Crystal record: TaTi2C2Si (P3m1)

The starting structure is that of Ti3C2Si (P6_3/mmc), with 1/3 of the Ti replaced by Ta in one ordered arrangement.

Method
r2SCAN: meta-GGA DFT (VASP), gave the structure
PBEsol: plane-wave DFT (Quantum ESPRESSO), relaxed for itself
MACE-MPA-0: machine-learned potential, relaxed for itself

Computing times, on virtual CPUs of a shared Intel Xeon server
Method | k-points | One run
r2SCAN (VASP) | 12×12×2 | not given
r2SCAN (GPAW) | 12×12×2 | 3.2 min on 8 CPUs
PBEsol (Quantum ESPRESSO) | 12×12×2 | not given
MACE-MPA-0 | n/a | under 1 s on 1 CPU
One run is the wall time to compute the 12-atom cell from scratch, at fixed geometry with those k-points, plus any analysis of its bands, orbitals and charges, which differs between methods.

The formation energy's elemental references include diamond-cubic C. The density of states is a broadened average over interpolated bands, and can be 20% or more from the value at the Fermi level itself. The k-mesh alone can make changes of about 3% in the density of states, so its trend here is hardly resolved. A review of the runs doubts the density of states, as the average over energy may be far from the value at the Fermi level itself, and can even change the other way.

Structure
data_TaTi2C2Si
_symmetry_space_group_name_H-M 'P3m1'
_symmetry_Int_Tables_number 156
_cell_length_a 3.101
_cell_length_b 3.101
_cell_length_c 17.729
_cell_angle_alpha 90
_cell_angle_beta 90
_cell_angle_gamma 120
loop_
_atom_site_label
_atom_site_fract_x
_atom_site_fract_y
_atom_site_fract_z
C1 0.3333 0.6667 0.4254
C2 0.6667 0.3333 0.9266
C3 0.3333 0.6667 0.07
C4 0.6667 0.3333 0.5746
Si1 0 0 0.7512
Si2 0 0 0.2512
Ti1 0.6667 0.3333 0.3613
Ti2 0.3333 0.6667 0.8639
Ti3 0.3333 0.6667 0.6382
Ti4 0 0 0.999
Ta1 0.6667 0.3333 0.1387
Ta2 0 0 0.4999

Stability
At 0 K, MACE-MPA-0 finds it unstable, with imaginary vibration in a supercell of 48 atoms (down to 103i cm⁻¹).

Properties
Method | Formation energy (eV/atom) | Volume per atom (Å³) | Bulk modulus (GPa) | Density of states within 0.4 eV of E_F (states/eV per atom)
r2SCAN | −0.882 | 12.30 | n/a | 0.32
PBEsol | n/a | 12.03 | n/a | 0.33
MACE-MPA-0 | −0.804 | 12.27 | 212 | n/a

It has no band gap in r2SCAN, and the states at the Fermi level are mainly Ti d and Ta d.